Relaxed structures: Sr2MgTeO6

In Sr2MgTeO6, every Mg atom was replaced by Ca, Zn or Cd. Each began in the structure of Sr2MgTeO6, and the atoms and the lattice relaxed within its symmetry.

Sr2MgTeO6 (C2/m), relaxed in PBEsol (VASP):
{"group": "C2/m", "cell": {"a": 9.686, "b": 5.591, "c": 5.637, "beta": 125.44}, "sites": [["Mg", "2c", 0, 0, 0.5], ["O", "4i", 0.2415, 0.5, 0.2953], ["O", "8j", 0.0285, 0.2571, 0.7881], ["Sr", "4i", 0.2499, 0, 0.2469], ["Te", "2b", 0, 0.5, 0]]}

Sr2CaTeO6 (C2/m), unstable to distortion according to a learned potential, relaxed in PBEsol (VASP):
{"group": "C2/m", "cell": {"a": 9.982, "b": 5.785, "c": 5.857, "beta": 124.78}, "sites": [["Ca", "2c", 0, 0, 0.5], ["O", "4i", 0.2273, 0.5, 0.3133], ["O", "8j", 0.0486, 0.265, 0.8217], ["Sr", "4i", 0.2469, 0, 0.2353], ["Te", "2b", 0, 0.5, 0]]}

Sr2CdTeO6 (C2/m), held on the lattice of Sr2MgTeO6, relaxed in PBEsol (VASP):
{"group": "C2/m", "cell": {"a": 9.686, "b": 5.591, "c": 5.637, "beta": 125.44}, "sites": [["Cd", "2c", 0, 0, 0.5], ["O", "4i", 0.2318, 0.5, 0.3228], ["O", "8j", 0.0509, 0.2627, 0.8205], ["Sr", "4i", 0.2497, 0.5, 0.7603], ["Te", "2b", 0, 0.5, 0]]}
